Relaxed structures: HfTaMn2

In HfTaMn2, one Hf atom in 8 was replaced by Sc or Zr. All runs used one cell of 32 atoms, in which the atoms and the lattice relaxed.

Sc substituting for Hf in HfTaMn2 (P4/mmm), 1 in 8, spin-polarized, relaxed in r2SCAN:
{"group": "I4/mmm", "cell": {"a": 8.733, "c": 12.438}, "sites": [["Hf", "2b", 0, 0, 0.5], ["Hf", "4c", 0, 0.5, 0], ["Hf", "8h", 0.2485, 0.2485, 0], ["Mn", "16n", 0, 0.2494, 0.3694], ["Mn", "16n", 0, 0.2517, 0.1324], ["Sc", "2a", 0, 0, 0], ["Ta", "4d", 0, 0.5, 0.25], ["Ta", "4e", 0, 0, 0.249], ["Ta", "8f", 0.25, 0.25, 0.25]]}

Sc substituting for Hf in HfTaMn2 (P4/mmm), 1 in 8, spin-polarized, relaxed in PBEsol:
{"group": "I4/mmm", "cell": {"a": 8.663, "c": 12.322}, "sites": [["Hf", "2b", 0, 0, 0.5], ["Hf", "4c", 0, 0.5, 0], ["Hf", "8h", 0.2487, 0.2487, 0], ["Mn", "16n", 0, 0.2495, 0.3698], ["Mn", "16n", 0, 0.2514, 0.1317], ["Sc", "2a", 0, 0, 0], ["Ta", "4d", 0, 0.5, 0.25], ["Ta", "4e", 0, 0, 0.2492], ["Ta", "8f", 0.25, 0.25, 0.25]]}

Zr substituting for Hf in HfTaMn2 (P4/mmm), 1 in 8, spin-polarized, relaxed in r2SCAN:
{"group": "I4/mmm", "cell": {"a": 8.742, "c": 12.429}, "sites": [["Hf", "2b", 0, 0, 0.5], ["Hf", "4c", 0, 0.5, 0], ["Hf", "8h", 0.2493, 0.2493, 0.5], ["Mn", "16n", 0, 0.25, 0.3691], ["Mn", "16n", 0, 0.2504, 0.1313], ["Ta", "4d", 0, 0.5, 0.25], ["Ta", "4e", 0, 0, 0.2508], ["Ta", "8f", 0.25, 0.25, 0.25], ["Zr", "2a", 0, 0, 0]]}

Zr substituting for Hf in HfTaMn2 (P4/mmm), 1 in 8, spin-polarized, relaxed in PBEsol:
{"group": "I4/mmm", "cell": {"a": 8.671, "c": 12.331}, "sites": [["Hf", "2b", 0, 0, 0.5], ["Hf", "4c", 0, 0.5, 0], ["Hf", "8h", 0.2494, 0.2494, 0.5], ["Mn", "16n", 0, 0.25, 0.3695], ["Mn", "16n", 0, 0.2504, 0.1308], ["Ta", "4d", 0, 0.5, 0.25], ["Ta", "4e", 0, 0, 0.2507], ["Ta", "8f", 0.25, 0.25, 0.25], ["Zr", "2a", 0, 0, 0]]}
